Crystal record: Au2AgIn2 (Pmmn)

The starting structure is a calculated one from the Alexandria database (agm005829826).

Structure relaxed by PBEsol in our DFT code. Relaxed separately: the machine-learned potential PET-OMat-S and r2SCAN (our DFT code).

Computing times, on virtual CPUs of a shared AMD EPYC server
Method | k-points | One run
PBEsol (our DFT code) | 7×7×3 | 48 s on 1 CPU
OFR2 (VASP) | 7×7×3 | not given
r2SCAN (our DFT code) | 7×7×3 | 38 s on 1 CPU
HSE06 (our DFT code) | 7×7×3 | 74 s on 6 CPUs
PET-OMat-S | n/a | under 1 s on 1 CPU
One run is the wall time to compute the 10-atom cell from scratch, at fixed geometry with those k-points, plus any analysis of its bands, orbitals and charges, which differs between methods.

The density of states is a broadened average over interpolated bands, and can be 20% or more from the value at the Fermi level itself.

The crystal is orthorhombic (Pmmn). Its primitive cell in extended XYZ format, in Å:
10
Lattice="4.5899 0 0 0 4.6393 0 0 0 9.6859" pbc="T T T"
Ag 0 0 1.687
Ag 2.295 2.32 7.998
In 0 0 4.759
In 2.295 2.32 4.927
In 0 0 8.018
In 2.295 2.32 1.668
Au 0 2.32 3.285
Au 2.295 0 6.4
Au 0 2.32 9.671
Au 2.295 0 0.015

At 0 K, PBEsol finds a vibration that is very soft or unstable.

Method | Formation energy (eV/atom) | Volume per atom (Å³) | Density of states at E_F (states/eV per atom) | Highest phonon at Γ (cm⁻¹)
PBEsol | −0.153 | 20.62 | 0.33 | 165
PET-OMat-S | −0.169 | 21.88 | n/a | 152
r2SCAN | −0.194 | 21.16 | 0.32 | 160

It has no band gap in PBEsol. It has none in HSE06 either.